Relaxed structures: TaW

Films of TaW with (100) faces were cut to different thicknesses. Each has the bulk's composition, and bare surfaces. The in-plane lattice was held at the bulk's, and all atoms relaxed.

The (100) surface of TaW (Cmmm), 11.3 Å film, relaxed in PBE (VASP):
14
Lattice="4.5495 0 0 0 4.6222 0 0 0 22.7263" pbc="T T F"
Ta 2.275 0 6.572
W 0 2.311 6.747
W 0 0 8.074
Ta 2.275 2.311 8.1
Ta 2.275 0 9.741
W 0 2.311 9.773
W 0 0 11.363
Ta 2.275 2.311 11.363
Ta 2.275 0 12.986
W 0 2.311 12.953
Ta 2.275 2.311 14.627
W 0 0 14.653
W 0 2.311 15.98
Ta 2.275 0 16.154
